Relaxed structures: Ni5AgSn2

In Ni5AgSn2 at 5 GPa, every Ni atom was replaced by Co, Pd or Au. Each began in the structure of Ni5AgSn2, and the atoms and the lattice relaxed at 5 GPa within its symmetry.

Ni5AgSn2 (Amm2), at 5 GPa, relaxed in PBEsol (VASP):
{"group": "Amm2", "cell": {"a": 4.264, "b": 5.392, "c": 9.017}, "sites": [["Ag", "2b", 0.5, 0, 0.1511], ["Ni", "2a", 0, 0, 0.8462], ["Ni", "4d", 0, 0.2484, 0.5851], ["Ni", "4e", 0.5, 0.246, 0.9115], ["Sn", "2a", 0, 0, 0.3442], ["Sn", "2b", 0.5, 0, 0.6655]]}

Co5AgSn2 (Amm2), at 5 GPa, spin-polarized, relaxed in PBEsol (VASP):
{"group": "Amm2", "cell": {"a": 4.204, "b": 5.483, "c": 8.94}, "sites": [["Ag", "2b", 0.5, 0, 0.1486], ["Co", "2a", 0, 0, 0.8584], ["Co", "4d", 0, 0.246, 0.5838], ["Co", "4e", 0.5, 0.2455, 0.9101], ["Sn", "2a", 0, 0, 0.3416], ["Sn", "2b", 0.5, 0, 0.6636]]}

Pd5AgSn2 (Amm2), at 5 GPa, relaxed in PBEsol (VASP):
{"group": "Amm2", "cell": {"a": 4.574, "b": 5.681, "c": 9.585}, "sites": [["Ag", "2b", 0.5, 0, 0.1537], ["Pd", "2a", 0, 0, 0.8405], ["Pd", "4d", 0, 0.2487, 0.5896], ["Pd", "4e", 0.5, 0.246, 0.4099], ["Sn", "2a", 0, 0, 0.3417], ["Sn", "2b", 0.5, 0, 0.6651]]}

Au5AgSn2 (Amm2), at 5 GPa, relaxed in PBEsol (VASP):
{"group": "Amm2", "cell": {"a": 4.923, "b": 5.801, "c": 9.976}, "sites": [["Ag", "2b", 0.5, 0, 0.1596], ["Au", "2a", 0, 0, 0.8382], ["Au", "4d", 0, 0.2456, 0.0867], ["Au", "4e", 0.5, 0.2495, 0.9133], ["Sn", "2a", 0, 0, 0.3378], ["Sn", "2b", 0.5, 0, 0.6644]]}
